Nb2PdSi2 (P4/mbm)

The starting structure is a calculated one from the Alexandria database (agm003018183).

We optimised the atoms and lattice with plane-wave r2SCAN in our DFT code, keeping the symmetry. We then ran the hybrid HSE06 (our DFT code) on the result. For comparison we relaxed it with PBEsol (our DFT code) and the machine-learned potential PET-MAD-S 1.6.

Computing times, on virtual CPUs of a shared Intel Xeon server
Method | k-points | One run
r2SCAN (our DFT code) | 5×5×9 | 68 s on 2 CPUs
r2SCAN (VASP) | 5×5×9 | not given
PBEsol (our DFT code) | 5×5×9 | 77 s on 1 CPU
r2SCAN (our DFT code, second run) | 5×5×9 | 64 s on 1 CPU
HSE06 (our DFT code) | 5×5×9 | 94 s on 6 CPUs
HISS (our DFT code) | 5×5×9 | 94 s on 6 CPUs
PET-MAD-S 1.6 | n/a | under 1 s on 1 CPU
One run is the wall time to compute the 10-atom cell from scratch, at fixed geometry with those k-points, plus any analysis of its bands, orbitals and charges, which differs between methods.

HSE06 tends to make a metal's bands too wide and its moments too large, so a GGA is often nearer to measurement. The density of states is a broadened average over interpolated bands, and can be 20% or more from the value at the Fermi level itself.

The crystal is tetragonal, P4/mbm (No. 127), with a = 6.415 Å, c = 3.679 Å. Its sites are Si 4h (0.129, 0.371, 1/2); Nb 4g (0.327, 0.173, 0); Pd 2b (0, 0, 1/2).

Formation energy (eV/atom): r2SCAN gives −0.623, PBEsol gives −0.675, PET-MAD-S 1.6 gives −0.626
Volume per atom (Å³): r2SCAN gives 15.14, PBEsol gives 14.92, PET-MAD-S 1.6 gives 15.22
Bulk modulus (GPa): PBEsol gives 204, PET-MAD-S 1.6 gives 199
Density of states at E_F (states/eV per atom): r2SCAN gives 0.54, HSE06 gives 0.42, PBEsol gives 0.54
Shear modulus (GPa): PBEsol gives 104, PET-MAD-S 1.6 gives 88
Debye temperature from elasticity (K): PBEsol gives 493, PET-MAD-S 1.6 gives 456
Highest phonon at Γ (cm⁻¹): PBEsol gives 507, PET-MAD-S 1.6 gives 525

It has no band gap in r2SCAN, and the states at the Fermi level are mainly Nb d. It has none in HSE06 or HISS either.

At 0 K, PBEsol finds no imaginary vibration at the zone centre.